Relaxed structures: W2SSe2Te

The Se and Te atoms of W2SSe2Te were arranged in different patterns on the sites that they share. All patterns used one cell of 12 atoms with 6 of these sites, and the atoms and the lattice relaxed.

W2SSe2Te (P3m1), P3m1 order with 0% unlike pairs, relaxed in r2SCAN+D3(BJ) (VASP):
{"group": "P3m1", "cell": {"a": 3.321, "c": 13.154}, "sites": [["S", "1a", 0, 0, 0.6193], ["Se", "1b", "1/3", "2/3", 0.1313], ["Se", "1b", "1/3", "2/3", 0.3834], ["Te", "1a", 0, 0, 0.8769], ["W", "1a", 0, 0, 0.2572], ["W", "1b", "1/3", "2/3", 0.7318]]}

W2SSe2Te (P3m1), P3m1 order with 0% unlike pairs, relaxed in rev-vdW-DF2 (Quantum ESPRESSO):
{"group": "P3m1", "cell": {"a": 3.328, "c": 13.168}, "sites": [["S", "1a", 0, 0, 0.3819], ["Se", "1b", "1/3", "2/3", 0.6156], ["Se", "1b", "1/3", "2/3", 0.87], ["Te", "1a", 0, 0, 0.1211], ["W", "1a", 0, 0, 0.7429], ["W", "1b", "1/3", "2/3", 0.2685]]}

W2SSe2Te (P3m1), P3m1 order with 10% unlike pairs, relaxed in r2SCAN+D3(BJ) (VASP):
{"group": "P3m1", "cell": {"a": 3.319, "c": 26.369}, "sites": [["S", "1b", "1/3", "2/3", 0.1853], ["S", "1b", "1/3", "2/3", 0.6854], ["Se", "1b", "1/3", "2/3", 0.0651], ["Se", "1b", "1/3", "2/3", 0.5652], ["Se", "1c", "2/3", "1/3", 0.3033], ["Se", "1c", "2/3", "1/3", 0.9439], ["Te", "1c", "2/3", "1/3", 0.4378], ["Te", "1c", "2/3", "1/3", 0.8095], ["W", "1b", "1/3", "2/3", 0.3658], ["W", "1b", "1/3", "2/3", 0.8815], ["W", "1c", "2/3", "1/3", 0.1284], ["W", "1c", "2/3", "1/3", 0.6286]]}

W2SSe2Te (P3m1), P3m1 order with 10% unlike pairs, relaxed in rev-vdW-DF2 (Quantum ESPRESSO):
{"group": "P3m1", "cell": {"a": 3.326, "c": 26.399}, "sites": [["S", "1b", "1/3", "2/3", 0.1858], ["S", "1b", "1/3", "2/3", 0.686], ["Se", "1b", "1/3", "2/3", 0.0646], ["Se", "1b", "1/3", "2/3", 0.5648], ["Se", "1c", "2/3", "1/3", 0.303], ["Se", "1c", "2/3", "1/3", 0.9442], ["Te", "1c", "2/3", "1/3", 0.4391], ["Te", "1c", "2/3", "1/3", 0.808], ["W", "1b", "1/3", "2/3", 0.366], ["W", "1b", "1/3", "2/3", 0.8812], ["W", "1c", "2/3", "1/3", 0.1285], ["W", "1c", "2/3", "1/3", 0.6287]]}

W2SSe2Te (P3m1), P3m1 order with 5% unlike pairs, relaxed in r2SCAN+D3(BJ) (VASP):
{"group": "P3m1", "cell": {"a": 3.32, "c": 26.308}, "sites": [["S", "1b", "1/3", "2/3", 0.1865], ["S", "1b", "1/3", "2/3", 0.6871], ["Se", "1b", "1/3", "2/3", 0.066], ["Se", "1c", "2/3", "1/3", 0.3048], ["Se", "1c", "2/3", "1/3", 0.4308], ["Se", "1c", "2/3", "1/3", 0.9453], ["Te", "1b", "1/3", "2/3", 0.5582], ["Te", "1c", "2/3", "1/3", 0.8105], ["W", "1b", "1/3", "2/3", 0.3679], ["W", "1b", "1/3", "2/3", 0.8827], ["W", "1c", "2/3", "1/3", 0.1296], ["W", "1c", "2/3", "1/3", 0.6308]]}

W2SSe2Te (P3m1), P3m1 order with 5% unlike pairs, relaxed in rev-vdW-DF2 (Quantum ESPRESSO):
{"group": "P3m1", "cell": {"a": 3.327, "c": 26.329}, "sites": [["S", "1b", "1/3", "2/3", 0.1872], ["S", "1b", "1/3", "2/3", 0.6877], ["Se", "1b", "1/3", "2/3", 0.0657], ["Se", "1c", "2/3", "1/3", 0.3042], ["Se", "1c", "2/3", "1/3", 0.4314], ["Se", "1c", "2/3", "1/3", 0.9459], ["Te", "1b", "1/3", "2/3", 0.5572], ["Te", "1c", "2/3", "1/3", 0.8094], ["W", "1b", "1/3", "2/3", 0.3679], ["W", "1b", "1/3", "2/3", 0.8828], ["W", "1c", "2/3", "1/3", 0.1298], ["W", "1c", "2/3", "1/3", 0.6309]]}
